Crystal record: CrPt2Sn (Fm-3m)

CrPt2Sn was derived from CrRh2Sn (Fm-3m) by replacing Rh by Pt.

How was it computed?
Structure relaxed by PBEsol in our DFT code. Also run on that structure: the hybrid HSE06 (our DFT code). Relaxed separately: the machine-learned potential MACE-MPA-0.

Computing times, on virtual CPUs of a shared AMD EPYC server
Method | k-points | One run
PBEsol (our DFT code) | 10×10×10 | 16 s on 1 CPU
HLE17 (VASP) | 10×10×10 | not given
r2SCAN (VASP) | 10×10×10 | not given
HSE06 (our DFT code) | 8×8×8 | 51 s on 6 CPUs
MACE-MPA-0 | n/a | under 1 s on 1 CPU
PBEsol+DMFT (w2dynamics) | 16×16×16 | not given
One run is the wall time to compute the 4-atom cell from scratch, at fixed geometry with those k-points, plus any analysis of its bands, orbitals and charges, which differs between methods. DMFT's k-points and times are for primitive cells, which can have fewer atoms, and one run covers its bands and all the iterations of its loop.

A machine-learned potential finds that this structure, once disturbed, distorts and gains at least 60 meV per atom. HSE06 tends to make a metal's bands too wide and its moments too large, so a GGA is often nearer to measurement. The density of states is a broadened average over interpolated bands, and can be 20% or more from the value at the Fermi level itself. Bulk CrPt2Sn was computed with parallel spins. At its relaxed geometry under PBEsol, the lower of two antiparallel starts ends about 40 meV per magnetic atom lower, so the moment, gap and stability given are not the ground state's.

Where are the atoms?
data_CrPt2Sn
_symmetry_space_group_name_H-M 'Fm-3m'
_symmetry_Int_Tables_number 225
_cell_length_a 6.363
_cell_length_b 6.363
_cell_length_c 6.363
_cell_angle_alpha 90
_cell_angle_beta 90
_cell_angle_gamma 90
loop_
_atom_site_label
_atom_site_fract_x
_atom_site_fract_y
_atom_site_fract_z
Cr1 0 0 0
Pt1 0.25 0.25 0.25
Sn1 0 0 0.5

What does the calculation predict?
Property | PBEsol | HSE06 | MACE-MPA-0
Formation energy (eV/atom) | −0.191 | n/a | −0.226
Spin moment per atom (μB) | 0.90 | 1.02 | n/a
Volume per atom (Å³) | 16.10 | n/a | 17.16
Density of states at E_F (states/eV per atom) | 0.63 | 0.38 | n/a
Highest phonon at Γ (cm⁻¹) | 192 | n/a | 169

It has no band gap in PBEsol, and the states at the Fermi level are mainly Cr d and Pt d. It has none in HSE06 either. r2SCAN in the program VASP disagrees on the formation energy, giving −0.348 eV/atom. Local-orbital PBEsol in the program CP2K has no result, as it failed a test of convergence. Dynamical mean-field theory (PBEsol+DMFT in w2dynamics; U = 4.5 eV and J = 0.7 eV on Cr d) describes the paramagnet at 600 K. Such results depend on U and J. The paramagnet is a bad metal, in which d electrons of Cr scatter too strongly to form quasiparticles, so it has no mass enhancement. It has unscreened d moments of up to 4.1 μB.

What is known of its stability?
At 0 K, PBEsol finds it unstable against strain.